Computed properties of Y5AuIn4 (P4/mmm)

Y5AuIn4 was modelled from Y5AgIn4 (P4/mmm) by replacing Ag by Au.

Method
VASP relaxed the cell in r2SCAN, with PBE PAW potentials (Y_sv, In_d, Au), a 520 eV cutoff, Gaussian smearing of 0.1 eV. That geometry also served for the hybrid HSE06 (VASP). A copy was also relaxed with PBEsol (GPAW) and the machine-learned potential PET-OMat-S.

Computing times, on virtual CPUs of a shared Intel Xeon server
Method | k-points | One run
r2SCAN (VASP) | 9×9×2 | not given
r2SCAN (GPAW) | 9×9×2 | 2.7 min on 8 CPUs
PBEsol (GPAW) | 9×9×2 | 2 min on 4 CPUs
OFR2 (VASP) | 9×9×2 | not given
TPSS (VASP) | 9×9×2 | not given
HSE06 (VASP) | 8×8×2 | not given
PET-OMat-S | n/a | under 1 s on 1 CPU
One run is the wall time to compute the 10-atom cell from scratch, at fixed geometry with those k-points, plus any analysis of its bands, orbitals and charges, which differs between methods. HSE06 (VASP) takes its exact exchange from every second k-point along each axis.

HSE06 tends to make a metal's bands too wide and its moments too large, so a GGA is often nearer to measurement. The density of states is a broadened average over interpolated bands, and can be 20% or more from the value at the Fermi level itself.

Structure
The crystal is tetragonal (P4/mmm). Its primitive cell in POSCAR format:
Y5AuIn4
1.0
3.5791 0 0
0 3.5791 0
0 0 20.1621
Y Au In
5 1 4
Direct
0 0 0
0 0 0.2064
0 0 0.7936
0 0 0.4127
0 0 0.5873
0.5 0.5 0.5
0.5 0.5 0.1033
0.5 0.5 0.8967
0.5 0.5 0.3092
0.5 0.5 0.6908

Properties
Property | r2SCAN | HSE06 | PBEsol | PET-OMat-S
Formation energy (eV/atom) | −0.691 | n/a | −0.635 | −0.587
Volume per atom (Å³) | 25.83 | n/a | 24.75 | 26.03
Bulk modulus (GPa) | n/a | n/a | n/a | 60
Density of states at E_F (states/eV per atom) | 0.59 | 0.36 | 0.67 | n/a

It has no band gap in r2SCAN, and the states at the Fermi level are mainly Y d. It has none in HSE06 either.

Stability
At 0 K, PET-OMat-S finds no imaginary vibration in a supercell of 40 atoms.